Relaxed structures: Sn3Ge5SeTe7

One point defect at a time was put into Sn3Ge5SeTe7: Sn vacancy (site 1 of 3); Te interstitial. The perfect cell has 32 atoms. Its lattice was held, and the atoms relaxed.

Sn3Ge5SeTe7 (P1), relaxed in PBEsol:
32
Lattice="-0.0007 8.4678 -0.0031 0.4606 -4.2312 -7.4622 -13.9145 -2.1158 0.1555" pbc="T T T"
Te -8.412 -2.11 -7.223
Te -8.412 2.124 -7.225
Sn -2.993 -2.115 -6.572
Sn -2.994 2.119 -6.573
Te -12.037 -4.231 -6.216
Te -12.037 0.003 -6.217
Sn -6.554 0.001 -5.55
Sn -6.553 -4.232 -5.549
Te -1.371 0.006 -5.215
Te -1.372 4.239 -5.216
Sn -10.187 -2.118 -4.587
Sn -10.188 2.116 -4.589
Te -4.887 -2.11 -4.2
Te -4.887 2.124 -4.201
Ge 0.142 2.117 -3.598
Ge 0.142 6.351 -3.599
Te -8.548 0.004 -3.241
Te -8.548 4.238 -3.242
Ge -3.072 -0.006 -2.729
Ge -3.072 4.228 -2.731
Te -12.208 -2.111 -2.309
Te -12.209 2.123 -2.31
Ge -6.816 -2.118 -1.832
Ge -6.817 2.116 -1.833
Se -1.705 2.122 -1.696
Se -1.706 6.356 -1.697
Ge -10.472 -0.001 -0.836
Ge -10.472 4.233 -0.837
Te -5.249 0.003 -0.741
Te -5.249 4.237 -0.743
Ge -0.06 -0.006 -0.064
Ge -0.06 4.228 -0.065

A neutral Sn vacancy (site 1 of 3) in Sn3Ge5SeTe7 (P1), 32-atom cell, relaxed in PBEsol:
31
Lattice="-0.0007 8.4678 -0.0031 0.4606 -4.2312 -7.4622 -13.9145 -2.1158 0.1555" pbc="T T T"
Te -8.375 -2.126 -7.135
Te -8.384 2.144 -7.127
Sn -2.934 -2.122 -6.725
Sn -2.928 2.119 -6.694
Te -12.063 -4.223 -6.086
Te -12.059 -0.01 -6.083
Sn -6.516 0.011 -5.554
Te -1.459 -0.001 -5.162
Te -1.457 4.247 -5.128
Sn -10.097 -2.153 -4.66
Sn -10.219 2.14 -4.715
Te -4.954 -2.124 -4.141
Te -4.946 2.153 -4.137
Ge -13.619 0.001 -3.647
Ge -13.633 4.23 -3.601
Te -8.59 0.019 -3.164
Te -8.526 4.216 -3.189
Ge -3.54 0.01 -2.904
Ge -3.03 4.222 -2.697
Te -12.224 -2.106 -2.252
Te -12.207 2.122 -2.266
Ge -6.755 -2.095 -1.957
Ge -6.72 2.088 -1.933
Se -1.703 2.258 -1.531
Se -1.685 6.229 -1.524
Ge -10.356 -0.003 -0.871
Ge -10.246 4.231 -0.93
Te -5.356 0.001 -0.582
Te -5.304 4.249 -0.643
Ge -0.282 4.243 -0.274
Ge -13.887 6.31 0.086

A neutral Te interstitial in Sn3Ge5SeTe7 (P1), 32-atom cell, relaxed in PBEsol:
33
Lattice="-0.0007 8.4678 -0.0031 0.4606 -4.2312 -7.4622 -13.9145 -2.1158 0.1555" pbc="T T T"
Te -8.167 -2.084 -7.252
Te -8.167 2.008 -7.219
Sn -3.033 2.175 -6.736
Sn -2.976 -2.167 -6.621
Te -13.168 -4.078 -6.405
Te -11.942 0.069 -6.172
Te -10.521 -4.424 -6.14
Sn -6.445 -0.001 -5.798
Sn -6.584 -4.203 -5.656
Te -1.415 0.077 -5.1
Te -1.298 4.112 -5.129
Sn -10.053 -1.895 -4.688
Sn -10.063 1.836 -4.308
Te -4.779 -2.203 -4.232
Te -4.786 2.131 -4.23
Ge -0.009 -2.043 -3.781
Ge 0.089 2.096 -3.641
Te -8.019 -0.111 -3.207
Te -8.404 4.185 -3.163
Ge -3.198 4.255 -3.025
Ge -3.239 0.074 -2.879
Te -12.054 -2.146 -2.264
Te -12.158 2.086 -2.146
Ge -6.723 2.198 -1.984
Se -1.711 1.924 -1.771
Ge -6.703 6.244 -1.84
Se -1.832 6.411 -1.79
Ge -10.259 0.052 -1.309
Ge -10.492 4.281 -0.894
Te -5.152 -0.014 -0.667
Te -5.025 4.144 -0.715
Ge -0.334 -0.056 -0.543
Ge -0.251 4.76 -0.232
